Relaxed structures: TiW3S4Se4

In TiW3S4Se4, every W atom was replaced by Zr, Nb or Re. Each began in the structure of TiW3S4Se4, and the atoms and the lattice relaxed within its symmetry.

TiW3S4Se4 (P3m1), relaxed in HSE06+D3(BJ):
{"group": "P3m1", "cell": {"a": 3.214, "c": 24.35}, "sites": [["S", "1b", "1/3", "2/3", 0.0592], ["S", "1b", "1/3", "2/3", 0.6935], ["S", "1c", "2/3", "1/3", 0.3094], ["S", "1c", "2/3", "1/3", 0.8102], ["Se", "1b", "1/3", "2/3", 0.1908], ["Se", "1b", "1/3", "2/3", 0.5619], ["Se", "1c", "2/3", "1/3", 0.441], ["Se", "1c", "2/3", "1/3", 0.9393], ["Ti", "1b", "1/3", "2/3", 0.8701], ["W", "1b", "1/3", "2/3", 0.3718], ["W", "1c", "2/3", "1/3", 0.1215], ["W", "1c", "2/3", "1/3", 0.6311]]}

TiZr3S4Se4 (P3m1), relaxed in r2SCAN+D3(BJ):
{"group": "P3m1", "cell": {"a": 3.579, "c": 25.187}, "sites": [["S", "1b", "1/3", "2/3", 0.0572], ["S", "1b", "1/3", "2/3", 0.6958], ["S", "1c", "2/3", "1/3", 0.3103], ["S", "1c", "2/3", "1/3", 0.816], ["Se", "1b", "1/3", "2/3", 0.1863], ["Se", "1b", "1/3", "2/3", 0.5666], ["Se", "1c", "2/3", "1/3", 0.4395], ["Se", "1c", "2/3", "1/3", 0.9352], ["Ti", "1b", "1/3", "2/3", 0.8699], ["Zr", "1b", "1/3", "2/3", 0.3703], ["Zr", "1c", "2/3", "1/3", 0.1172], ["Zr", "1c", "2/3", "1/3", 0.6357]]}

TiZr3S4Se4 (P3m1), relaxed in rVV10:
{"group": "P3m1", "cell": {"a": 3.625, "c": 24.903}, "sites": [["S", "1b", "1/3", "2/3", 0.0553], ["S", "1b", "1/3", "2/3", 0.6977], ["S", "1c", "2/3", "1/3", 0.3087], ["S", "1c", "2/3", "1/3", 0.8153], ["Se", "1b", "1/3", "2/3", 0.1874], ["Se", "1b", "1/3", "2/3", 0.5655], ["Se", "1c", "2/3", "1/3", 0.441], ["Se", "1c", "2/3", "1/3", 0.9369], ["Ti", "1b", "1/3", "2/3", 0.8695], ["Zr", "1b", "1/3", "2/3", 0.3698], ["Zr", "1c", "2/3", "1/3", 0.1163], ["Zr", "1c", "2/3", "1/3", 0.6366]]}

TiZr3S4Se4 (P3m1), relaxed in HSE06+D3(BJ):
{"group": "P3m1", "cell": {"a": 3.531, "c": 24.318}, "sites": [["S", "1b", "1/3", "2/3", 0.0554], ["S", "1b", "1/3", "2/3", 0.6974], ["S", "1c", "2/3", "1/3", 0.3083], ["S", "1c", "2/3", "1/3", 0.8143], ["Se", "1b", "1/3", "2/3", 0.1888], ["Se", "1b", "1/3", "2/3", 0.564], ["Se", "1c", "2/3", "1/3", 0.4418], ["Se", "1c", "2/3", "1/3", 0.9369], ["Ti", "1b", "1/3", "2/3", 0.8701], ["Zr", "1b", "1/3", "2/3", 0.3704], ["Zr", "1c", "2/3", "1/3", 0.1174], ["Zr", "1c", "2/3", "1/3", 0.6352]]}

TiNb3S4Se4 (P3m1), spin-polarized, relaxed in rVV10:
{"group": "P3m1", "cell": {"a": 3.448, "c": 25.177}, "sites": [["Nb", "1b", "1/3", "2/3", 0.37], ["Nb", "1c", "2/3", "1/3", 0.1187], ["Nb", "1c", "2/3", "1/3", 0.6353], ["S", "1b", "1/3", "2/3", 0.0588], ["S", "1b", "1/3", "2/3", 0.6951], ["S", "1c", "2/3", "1/3", 0.31], ["S", "1c", "2/3", "1/3", 0.8128], ["Se", "1b", "1/3", "2/3", 0.1883], ["Se", "1b", "1/3", "2/3", 0.5657], ["Se", "1c", "2/3", "1/3", 0.4395], ["Se", "1c", "2/3", "1/3", 0.9368], ["Ti", "1b", "1/3", "2/3", 0.8689]]}

TiNb3S4Se4 (P3m1), spin-polarized, relaxed in HSE06+D3(BJ):
{"group": "P3m1", "cell": {"a": 3.345, "c": 24.208}, "sites": [["Nb", "1b", "1/3", "2/3", 0.3707], ["Nb", "1c", "2/3", "1/3", 0.1197], ["Nb", "1c", "2/3", "1/3", 0.6333], ["S", "1b", "1/3", "2/3", 0.0575], ["S", "1b", "1/3", "2/3", 0.6954], ["S", "1c", "2/3", "1/3", 0.3085], ["S", "1c", "2/3", "1/3", 0.8117], ["Se", "1b", "1/3", "2/3", 0.1904], ["Se", "1b", "1/3", "2/3", 0.5625], ["Se", "1c", "2/3", "1/3", 0.4414], ["Se", "1c", "2/3", "1/3", 0.9385], ["Ti", "1b", "1/3", "2/3", 0.8702]]}

TiRe3S4Se4 (P3m1), unstable to distortion according to a learned potential, relaxed in HSE06+D3(BJ):
{"group": "P3m1", "cell": {"a": 3.262, "c": 23.637}, "sites": [["Re", "1b", "1/3", "2/3", 0.3704], ["Re", "1c", "2/3", "1/3", 0.1219], ["Re", "1c", "2/3", "1/3", 0.6309], ["S", "1b", "1/3", "2/3", 0.062], ["S", "1b", "1/3", "2/3", 0.6908], ["S", "1c", "2/3", "1/3", 0.3109], ["S", "1c", "2/3", "1/3", 0.8092], ["Se", "1b", "1/3", "2/3", 0.1905], ["Se", "1b", "1/3", "2/3", 0.5612], ["Se", "1c", "2/3", "1/3", 0.4409], ["Se", "1c", "2/3", "1/3", 0.9409], ["Ti", "1b", "1/3", "2/3", 0.8704]]}

TiZr3S4Se4 (P3m1), held on the lattice of TiW3S4Se4, relaxed in r2SCAN+D3(BJ):
{"group": "P3m1", "cell": {"a": 3.267, "c": 25.322}, "sites": [["S", "1b", "1/3", "2/3", 0.0542], ["S", "1b", "1/3", "2/3", 0.699], ["S", "1c", "2/3", "1/3", 0.3068], ["S", "1c", "2/3", "1/3", 0.813], ["Se", "1b", "1/3", "2/3", 0.1903], ["Se", "1b", "1/3", "2/3", 0.5629], ["Se", "1c", "2/3", "1/3", 0.4428], ["Se", "1c", "2/3", "1/3", 0.9371], ["Ti", "1b", "1/3", "2/3", 0.8703], ["Zr", "1b", "1/3", "2/3", 0.3704], ["Zr", "1c", "2/3", "1/3", 0.1177], ["Zr", "1c", "2/3", "1/3", 0.6355]]}

TiZr3S4Se4 (P3m1), held on the lattice of TiW3S4Se4, relaxed in rVV10:
{"group": "P3m1", "cell": {"a": 3.317, "c": 25.492}, "sites": [["S", "1b", "1/3", "2/3", 0.0533], ["S", "1b", "1/3", "2/3", 0.7004], ["S", "1c", "2/3", "1/3", 0.3059], ["S", "1c", "2/3", "1/3", 0.8127], ["Se", "1b", "1/3", "2/3", 0.1909], ["Se", "1b", "1/3", "2/3", 0.5627], ["Se", "1c", "2/3", "1/3", 0.4435], ["Se", "1c", "2/3", "1/3", 0.9376], ["Ti", "1b", "1/3", "2/3", 0.8697], ["Zr", "1b", "1/3", "2/3", 0.3694], ["Zr", "1c", "2/3", "1/3", 0.1168], ["Zr", "1c", "2/3", "1/3", 0.6369]]}

TiZr3S4Se4 (P3m1), held on the lattice of TiW3S4Se4, relaxed in HSE06+D3(BJ):
{"group": "P3m1", "cell": {"a": 3.214, "c": 24.347}, "sites": [["S", "1b", "1/3", "2/3", 0.0518], ["S", "1b", "1/3", "2/3", 0.7012], ["S", "1c", "2/3", "1/3", 0.3043], ["S", "1c", "2/3", "1/3", 0.8111], ["Se", "1b", "1/3", "2/3", 0.193], ["Se", "1b", "1/3", "2/3", 0.56], ["Se", "1c", "2/3", "1/3", 0.4455], ["Se", "1c", "2/3", "1/3", 0.9393], ["Ti", "1b", "1/3", "2/3", 0.8705], ["Zr", "1b", "1/3", "2/3", 0.3703], ["Zr", "1c", "2/3", "1/3", 0.1178], ["Zr", "1c", "2/3", "1/3", 0.6352]]}
